Tetragonal VCrNi2 from first principles

VCrNi2 was modelled from VPt (P4/mmm) by replacing 50% of the V by Cr in an ordered pattern, then replacing Pt by Ni.

Our DFT code relaxed the cell in r2SCAN, with our DFT code's soft PAW datasets, plane waves to 500 eV, Gaussian smearing of 0.1 eV. A copy was also relaxed with PBEsol (our DFT code) and the machine-learned potential SevenNet-0.

Computing times, on virtual CPUs of a shared AMD EPYC server
Method | k-points | One run
r2SCAN (our DFT code) | 10×10×10 | 35 s on 1 CPU
PBEsol (our DFT code) | 10×10×10 | 26 s on 1 CPU
r2SCAN-L (VASP) | 10×10×10 | not given
r2SCAN (our DFT code, second run) | 10×10×10 | 16 s on 1 CPU
RPA@PBEsol (VASP) | n/a | not given
SevenNet-0 | n/a | under 1 s on 1 CPU
PBEsol+DMFT (w2dynamics) | 18×18×16 | not given
One run is the wall time to compute the 4-atom cell from scratch, at fixed geometry with those k-points, plus any analysis of its bands, orbitals and charges, which differs between methods. The RPA's time for a cell covers about twenty starts of its program, on the primitive cell and several k-meshes, which count as one run. DMFT's k-points and times are for primitive cells, which can have fewer atoms, and one run covers its bands and all the iterations of its loop.

The properties listed below are for a state with no moment on Cr or Ni. The density of states is a broadened average over interpolated bands, and can be 20% or more from the value at the Fermi level itself. A review of the runs doubts the bulk modulus, shear modulus, formation energy, volume per atom and density of states from r2SCAN (our DFT code) and r2SCAN (our DFT code, second run), as the run may have ended in a false, metastable or unconverged electronic or spin state.

data_VCrNi2
_symmetry_space_group_name_H-M 'P4/mmm'
_symmetry_Int_Tables_number 123
_cell_length_a 3.472
_cell_length_b 3.472
_cell_length_c 3.702
_cell_angle_alpha 90
_cell_angle_beta 90
_cell_angle_gamma 90
loop_
_atom_site_label
_atom_site_fract_x
_atom_site_fract_y
_atom_site_fract_z
Cr1 0 0 0
V1 0.5 0.5 0
Ni1 0 0.5 0.5

Property | Method and value
Formation energy (eV/atom) | r2SCAN gives −0.003, PBEsol gives −0.106, SevenNet-0 gives −0.111
Volume per atom (Å³) | r2SCAN gives 11.15, PBEsol gives 11.03, SevenNet-0 gives 11.58
Bulk modulus (GPa) | r2SCAN gives 243, PBEsol gives 246, SevenNet-0 gives 197
Density of states at E_F (states/eV per atom) | r2SCAN gives 1.04, PBEsol gives 1.10
Shear modulus (GPa) | r2SCAN gives 102, PBEsol gives 108, SevenNet-0 gives 56
Highest phonon at Γ (cm⁻¹) | PBEsol gives 290, SevenNet-0 gives 257

It has no band gap in r2SCAN, and the states at the Fermi level are mainly Cr d and Ni d. The hybrid HSE06 in our DFT code has no result, as its electronic state failed the program's own checks. Dynamical mean-field theory (PBEsol+DMFT in w2dynamics; U = 4.5 eV and J = 0.7 eV on Cr d; U = 8.5 eV and J = 0.93 eV on Ni d; U = 4.9 eV and J = 0.64 eV on V d) describes the paramagnet at 600 K. Such results depend on U and J. The paramagnet is a Fermi liquid. It has a mass enhancement of 1.6 and unscreened d moments of up to 0.7 μB.

At 0 K, PBEsol finds no imaginary vibration at the zone centre. The RPA's numerical error is about 5 meV per atom in a crystal with a clear gap and 15 in one without (40 in a magnetic metal), or at times three times that, so it doesn't resolve smaller differences. Its formation energies count from magnetic elements whose own energies can be 0.1 to 0.2 eV per atom off. In RPA@PBEsol (VASP), at the r2SCAN geometry and so with some strain energy, this crystal's formation energy from the elements is −0.062 eV/atom.